FePdB2 (Amm2)

FePdB2 was derived from FeNiB2 (Amm2; itself made from FeB by substitution) by replacing Ni by Pd.

PBE: plane-wave DFT (VASP), gave the structure
SevenNet-0: machine-learned potential, relaxed for itself
r2SCAN: meta-GGA DFT (VASP), at the PBE geometry

Computing times, on virtual CPUs of a shared server
Method | k-points | One run
PBE (VASP) | 13×14×14 | 3.5 min on 2 CPUs
r2SCAN (VASP) | 13×14×14 | 6.7 min on 6 CPUs
SevenNet-0 | n/a | under 1 s on 1 CPU
One run is the wall time to compute the 4-atom cell from scratch, at fixed geometry with those k-points, plus any analysis of its bands, orbitals and charges, which differs between methods.

The density of states is a broadened average over interpolated bands, and can be 20% or more from the value at the Fermi level itself. The Fermi velocity is from interpolated bands, which at times puts it 10 to 20% too low. Bulk FePdB2 was computed with parallel spins. At its relaxed geometry under PBE, the lower of two antiparallel starts ends within 15 meV per magnetic atom, so the true order is left open.

data_FePdB2
_symmetry_space_group_name_H-M 'Amm2'
_symmetry_Int_Tables_number 38
_cell_length_a 3.057
_cell_length_b 3.07
_cell_length_c 7.94
_cell_angle_alpha 90
_cell_angle_beta 90
_cell_angle_gamma 90
loop_
_atom_site_label
_atom_site_fract_x
_atom_site_fract_y
_atom_site_fract_z
B1 0.5 0 0.4469
B2 0 0 0.5715
Fe1 0.5 0 0.1329
Pd1 0 0 0.8487

At 0 K, SevenNet-0 finds no imaginary vibration in a supercell of 64 atoms.

Property | PBE | SevenNet-0 | r2SCAN
Formation energy (eV/atom) | −0.111 | −0.137 | n/a
Spin moment per atom (μB) | 0.36 | n/a | 0.45
Volume per atom (Å³) | 9.31 | 9.30 | n/a
Bulk modulus (GPa) | n/a | 206 | n/a
Density of states at E_F (states/eV per atom) | 0.39 | n/a | 0.38
Mean Fermi velocity (10⁵ m/s) | 3.6 | n/a | 3.6

It has no band gap in PBE, and the states at the Fermi level are mainly Fe d.